Na2Mn3GaO8 (C2/c)

The starting structure is that of Li2Mn3GaO8 (C2/c), with Li replaced by Na.

Method
VASP relaxed the atoms and the lattice in PBE+U, with PBE PAW potentials (O, Na_pv, Mn_pv, Ga_d), a 520 eV cutoff, Gaussian smearing of 0.05 eV, U = 3.9 eV on Mn d and 4×4×2 k-points along the computed cell's own vectors. r2SCAN was run once at that geometry, with no U, from the same starting spins. The spins are collinear and spin–orbit coupling is left out, so no moment has an orbital part. An atom's moment is the part within a sphere round it, so the atoms' moments needn't add up to the cell's. In a test, such moments on V to Ni lay typically 0.2 to 0.4 μB from measured ordered moments. In a test, a search of spin orders like the one below ended with antiparallel spins for three in four known antiferromagnets, and with parallel ones for seven in eight ferromagnets.

Computing times, on virtual CPUs of a shared server
Method | k-points | Work | Runs | Total CPU time
PBE+U (VASP) | 4×4×2 | 1 cell of 28 atoms, relaxed | 4 | 2.8 h
r2SCAN (VASP) | 4×4×2 | 1 cell of 28 atoms, fixed geometry | 1 | 73 min
A total includes any relaxation, mostly from another method's geometry, and further runs for band edges, spin states, other properties or references, whose cells and meshes can differ.

The PBE+U formation energy is against the pure elements, each relaxed by the same method but with no U on Mn. It includes the fitted corrections of Wang et al. (2021) that the Materials Project uses: −0.687 eV for each O and −1.668 eV for each Mn. In a test on known compounds, such values lay typically 0.05 eV per atom from measured enthalpies, and over 0.18 in one case of ten. It doesn't show whether the crystal is stable against other compounds.

Results
Net spin moment of the 28-atom cell: PBE+U gives 20.00 μB, r2SCAN gives 20.00 μB
Formation energy: PBE+U gives −1.988 eV/atom
Volume: PBE+U gives 11.56 Å³ per atom

In PBE+U the state given has parallel spins, and a gap at the computed k-points. Its spins started with sizes of 5 μB on Mn. The crystal was first relaxed from a start with parallel spins, and two other patterns of signs were then tried at that geometry. The first state is the one given. The nearest other had antiparallel spins that don't cancel, with a net moment of 8.00 μB for this cell, and lay 36 meV per atom of Mn above it. An order that wasn't tried may lie lower. The relaxation kept the symmetry of the atoms and their starting spins. Any distortions of under 0.02 Å were then averaged out.

Structure
The crystal is monoclinic, C2/c (No. 15), with a = 10.474 Å, b = 6.249 Å, c = 10.439 Å, β = 108.7°. These and the sites are of the conventional cell, and the computed one has 28 atoms.

Element | Site | Position | Spin moment in PBE+U (μB) | Spin moment in r2SCAN (μB)
O | 8f | 0.1259, 0.2166, 0.6027 | −0.05 | 0.04
O | 8f | 0.0929, 0.2459, 0.1057 | −0.08 | −0.03
O | 8f | 0.1189, 0.4545, 0.3897 | −0.08 | −0.03
O | 8f | 0.1196, 0.0384, 0.3871 | −0.12 | −0.05
Na | 8f | 0.3100, 0.2431, 0.1798 | 0.00 | 0.00
Mn | 4b | 0, 1/2, 0 | 3.92 | 3.77
Mn | 4a | 0, 0, 0 | 3.28 | 3.05
Mn | 4d | 1/4, 3/4, 0 | 3.26 | 3.03
Ga | 4e | 0, 0.2463, 1/4 | 0.04 | 0.05